Relaxed structures: W2Se3Te

In W2Se3Te, every W atom was replaced by Mo or Re. Each began in the structure of W2Se3Te, and the atoms and the lattice relaxed within its symmetry.

Re2Se3Te (P3m1), spin-polarized, unstable to distortion according to a learned potential, relaxed in PBE+D3(BJ):
{"group": "P3m1", "cell": {"a": 3.315, "c": 12.868}, "sites": [["Re", "1a", 0, 0, 0.7457], ["Re", "1c", "2/3", "1/3", 0.2639], ["Se", "1a", 0, 0, 0.3878], ["Se", "1c", "2/3", "1/3", 0.6194], ["Se", "1c", "2/3", "1/3", 0.8738], ["Te", "1a", 0, 0, 0.1094]]}
